Relaxed structures: In3AlAs2Sb2

Hydrostatic pressure was applied to In3AlAs2Sb2. The atoms and the lattice relaxed at each pressure.

In3AlAs2Sb2 (P3m1), relaxed in rev-vdW-DF2 (VASP):
{"group": "P3m1", "cell": {"a": 4.412, "c": 14.598}, "sites": [["Al", "1b", "1/3", "2/3", 0.0003], ["As", "1b", "1/3", "2/3", 0.1711], ["As", "1c", "2/3", "1/3", 0.9552], ["In", "1b", "1/3", "2/3", 0.5016], ["In", "1c", "2/3", "1/3", 0.2299], ["In", "1c", "2/3", "1/3", 0.7723], ["Sb", "1b", "1/3", "2/3", 0.6953], ["Sb", "1c", "2/3", "1/3", 0.4253]]}

In3AlAs2Sb2 (P3m1), relaxed in GAM (VASP):
{"group": "P3m1", "cell": {"a": 4.514, "c": 14.893}, "sites": [["Al", "1b", "1/3", "2/3", 0.0017], ["As", "1b", "1/3", "2/3", 0.1706], ["As", "1c", "2/3", "1/3", 0.9543], ["In", "1b", "1/3", "2/3", 0.5009], ["In", "1c", "2/3", "1/3", 0.2303], ["In", "1c", "2/3", "1/3", 0.7709], ["Sb", "1b", "1/3", "2/3", 0.6958], ["Sb", "1c", "2/3", "1/3", 0.4265]]}

In3AlAs2Sb2 (P3m1), relaxed in LDA (CP2K):
{"group": "P3m1", "cell": {"a": 4.342, "c": 14.317}, "sites": [["Al", "1b", "1/3", "2/3", 0.0001], ["As", "1b", "1/3", "2/3", 0.1716], ["As", "1c", "2/3", "1/3", 0.955], ["In", "1b", "1/3", "2/3", 0.5014], ["In", "1c", "2/3", "1/3", 0.2303], ["In", "1c", "2/3", "1/3", 0.7716], ["Sb", "1b", "1/3", "2/3", 0.6953], ["Sb", "1c", "2/3", "1/3", 0.4258]]}

In3AlAs2Sb2 (P3m1), at 2 GPa, relaxed in r2SCAN (our DFT code):
{"group": "P3m1", "cell": {"a": 4.334, "c": 14.37}, "sites": [["Al", "1b", "1/3", "2/3", 0.0007], ["As", "1b", "1/3", "2/3", 0.171], ["As", "1c", "2/3", "1/3", 0.9549], ["In", "1b", "1/3", "2/3", 0.5017], ["In", "1c", "2/3", "1/3", 0.2304], ["In", "1c", "2/3", "1/3", 0.7722], ["Sb", "1b", "1/3", "2/3", 0.695], ["Sb", "1c", "2/3", "1/3", 0.4251]]}

In3AlAs2Sb2 (P3m1), at 2 GPa, relaxed in PBEsol (our DFT code):
{"group": "P3m1", "cell": {"a": 4.317, "c": 14.274}, "sites": [["Al", "1b", "1/3", "2/3", 0.9995], ["As", "1b", "1/3", "2/3", 0.1712], ["As", "1c", "2/3", "1/3", 0.9559], ["In", "1b", "1/3", "2/3", 0.5018], ["In", "1c", "2/3", "1/3", 0.2296], ["In", "1c", "2/3", "1/3", 0.7729], ["Sb", "1b", "1/3", "2/3", 0.6952], ["Sb", "1c", "2/3", "1/3", 0.4248]]}

In3AlAs2Sb2 (P3m1), at 2 GPa, relaxed in GAM (VASP):
{"group": "P3m1", "cell": {"a": 4.437, "c": 14.677}, "sites": [["Al", "1b", "1/3", "2/3", 0.0011], ["As", "1b", "1/3", "2/3", 0.1705], ["As", "1c", "2/3", "1/3", 0.9549], ["In", "1b", "1/3", "2/3", 0.5013], ["In", "1c", "2/3", "1/3", 0.2301], ["In", "1c", "2/3", "1/3", 0.7718], ["Sb", "1b", "1/3", "2/3", 0.6955], ["Sb", "1c", "2/3", "1/3", 0.4257]]}

In3AlAs2Sb2 (P3m1), at 2 GPa, relaxed in HISS+SOC (our DFT code):
{"group": "P3m1", "cell": {"a": 4.309, "c": 14.262}, "sites": [["Al", "1b", "1/3", "2/3", 0.0008], ["As", "1b", "1/3", "2/3", 0.1719], ["As", "1c", "2/3", "1/3", 0.9539], ["In", "1b", "1/3", "2/3", 0.5014], ["In", "1c", "2/3", "1/3", 0.2313], ["In", "1c", "2/3", "1/3", 0.7709], ["Sb", "1b", "1/3", "2/3", 0.6949], ["Sb", "1c", "2/3", "1/3", 0.4258]]}

In3AlAs2Sb2 (P3m1), at 2 GPa, relaxed in LDA (CP2K):
{"group": "P3m1", "cell": {"a": 4.289, "c": 14.174}, "sites": [["Al", "1b", "1/3", "2/3", 0.9996], ["As", "1b", "1/3", "2/3", 0.1712], ["As", "1c", "2/3", "1/3", 0.9557], ["In", "1b", "1/3", "2/3", 0.5017], ["In", "1c", "2/3", "1/3", 0.2301], ["In", "1c", "2/3", "1/3", 0.7723], ["Sb", "1b", "1/3", "2/3", 0.6952], ["Sb", "1c", "2/3", "1/3", 0.4252]]}

In3AlAs2Sb2 (P3m1), at 4 GPa, relaxed in r2SCAN (our DFT code):
{"group": "P3m1", "cell": {"a": 4.286, "c": 14.238}, "sites": [["Al", "1b", "1/3", "2/3", 0.0002], ["As", "1b", "1/3", "2/3", 0.1707], ["As", "1c", "2/3", "1/3", 0.9554], ["In", "1b", "1/3", "2/3", 0.502], ["In", "1c", "2/3", "1/3", 0.2304], ["In", "1c", "2/3", "1/3", 0.7727], ["Sb", "1b", "1/3", "2/3", 0.6948], ["Sb", "1c", "2/3", "1/3", 0.4246]]}

In3AlAs2Sb2 (P3m1), at 4 GPa, relaxed in PBEsol (our DFT code):
{"group": "P3m1", "cell": {"a": 4.269, "c": 14.142}, "sites": [["Al", "1b", "1/3", "2/3", 0.9991], ["As", "1b", "1/3", "2/3", 0.1709], ["As", "1c", "2/3", "1/3", 0.9565], ["In", "1b", "1/3", "2/3", 0.5021], ["In", "1c", "2/3", "1/3", 0.2295], ["In", "1c", "2/3", "1/3", 0.7736], ["Sb", "1b", "1/3", "2/3", 0.6951], ["Sb", "1c", "2/3", "1/3", 0.4243]]}

In3AlAs2Sb2 (P3m1), at 4 GPa, relaxed in GAM (VASP):
{"group": "P3m1", "cell": {"a": 4.377, "c": 14.507}, "sites": [["Al", "1b", "1/3", "2/3", 0.0007], ["As", "1b", "1/3", "2/3", 0.1703], ["As", "1c", "2/3", "1/3", 0.9555], ["In", "1b", "1/3", "2/3", 0.5016], ["In", "1c", "2/3", "1/3", 0.23], ["In", "1c", "2/3", "1/3", 0.7724], ["Sb", "1b", "1/3", "2/3", 0.6953], ["Sb", "1c", "2/3", "1/3", 0.4251]]}

In3AlAs2Sb2 (P3m1), at 4 GPa, relaxed in HISS+SOC (our DFT code):
{"group": "P3m1", "cell": {"a": 4.266, "c": 14.15}, "sites": [["Al", "1b", "1/3", "2/3", 0.0004], ["As", "1b", "1/3", "2/3", 0.1716], ["As", "1c", "2/3", "1/3", 0.9545], ["In", "1b", "1/3", "2/3", 0.5018], ["In", "1c", "2/3", "1/3", 0.231], ["In", "1c", "2/3", "1/3", 0.7717], ["Sb", "1b", "1/3", "2/3", 0.6947], ["Sb", "1c", "2/3", "1/3", 0.4252]]}

In3AlAs2Sb2 (P3m1), at 4 GPa, relaxed in LDA (CP2K):
{"group": "P3m1", "cell": {"a": 4.243, "c": 14.055}, "sites": [["Al", "1b", "1/3", "2/3", 0.9992], ["As", "1b", "1/3", "2/3", 0.1708], ["As", "1c", "2/3", "1/3", 0.9563], ["In", "1b", "1/3", "2/3", 0.502], ["In", "1c", "2/3", "1/3", 0.23], ["In", "1c", "2/3", "1/3", 0.773], ["Sb", "1b", "1/3", "2/3", 0.695], ["Sb", "1c", "2/3", "1/3", 0.4246]]}

In3AlAs2Sb2 (P3m1), at 6 GPa, relaxed in r2SCAN (our DFT code):
{"group": "P3m1", "cell": {"a": 4.244, "c": 14.123}, "sites": [["Al", "1b", "1/3", "2/3", 0.9999], ["As", "1b", "1/3", "2/3", 0.1705], ["As", "1c", "2/3", "1/3", 0.9559], ["In", "1b", "1/3", "2/3", 0.5023], ["In", "1c", "2/3", "1/3", 0.2304], ["In", "1c", "2/3", "1/3", 0.7732], ["Sb", "1b", "1/3", "2/3", 0.6947], ["Sb", "1c", "2/3", "1/3", 0.4242]]}

In3AlAs2Sb2 (P3m1), at 6 GPa, relaxed in PBEsol (our DFT code):
{"group": "P3m1", "cell": {"a": 4.227, "c": 14.032}, "sites": [["Al", "1b", "1/3", "2/3", 0.9986], ["As", "1b", "1/3", "2/3", 0.1705], ["As", "1c", "2/3", "1/3", 0.957], ["In", "1b", "1/3", "2/3", 0.5025], ["In", "1c", "2/3", "1/3", 0.2295], ["In", "1c", "2/3", "1/3", 0.7742], ["Sb", "1b", "1/3", "2/3", 0.695], ["Sb", "1c", "2/3", "1/3", 0.4237]]}

In3AlAs2Sb2 (P3m1), at 6 GPa, relaxed in rev-vdW-DF2 (VASP):
{"group": "P3m1", "cell": {"a": 4.252, "c": 14.177}, "sites": [["Al", "1b", "1/3", "2/3", 0.9989], ["As", "1b", "1/3", "2/3", 0.17], ["As", "1c", "2/3", "1/3", 0.9569], ["In", "1b", "1/3", "2/3", 0.5026], ["In", "1c", "2/3", "1/3", 0.2298], ["In", "1c", "2/3", "1/3", 0.7743], ["Sb", "1b", "1/3", "2/3", 0.6947], ["Sb", "1c", "2/3", "1/3", 0.4236]]}

In3AlAs2Sb2 (P3m1), at 6 GPa, relaxed in GAM (VASP):
{"group": "P3m1", "cell": {"a": 4.323, "c": 14.362}, "sites": [["Al", "1b", "1/3", "2/3", 0.0002], ["As", "1b", "1/3", "2/3", 0.17], ["As", "1c", "2/3", "1/3", 0.956], ["In", "1b", "1/3", "2/3", 0.502], ["In", "1c", "2/3", "1/3", 0.2299], ["In", "1c", "2/3", "1/3", 0.7732], ["Sb", "1b", "1/3", "2/3", 0.6952], ["Sb", "1c", "2/3", "1/3", 0.4246]]}

In3AlAs2Sb2 (P3m1), at 6 GPa, relaxed in HISS+SOC (our DFT code):
{"group": "P3m1", "cell": {"a": 4.225, "c": 14.054}, "sites": [["Al", "1b", "1/3", "2/3", 0.0001], ["As", "1b", "1/3", "2/3", 0.1713], ["As", "1c", "2/3", "1/3", 0.955], ["In", "1b", "1/3", "2/3", 0.5021], ["In", "1c", "2/3", "1/3", 0.2309], ["In", "1c", "2/3", "1/3", 0.7724], ["Sb", "1b", "1/3", "2/3", 0.6945], ["Sb", "1c", "2/3", "1/3", 0.4247]]}

In3AlAs2Sb2 (P3m1), at 6 GPa, relaxed in LDA (CP2K):
{"group": "P3m1", "cell": {"a": 4.203, "c": 13.945}, "sites": [["Al", "1b", "1/3", "2/3", 0.9987], ["As", "1b", "1/3", "2/3", 0.1704], ["As", "1c", "2/3", "1/3", 0.9569], ["In", "1b", "1/3", "2/3", 0.5023], ["In", "1c", "2/3", "1/3", 0.2299], ["In", "1c", "2/3", "1/3", 0.7737], ["Sb", "1b", "1/3", "2/3", 0.695], ["Sb", "1c", "2/3", "1/3", 0.4242]]}
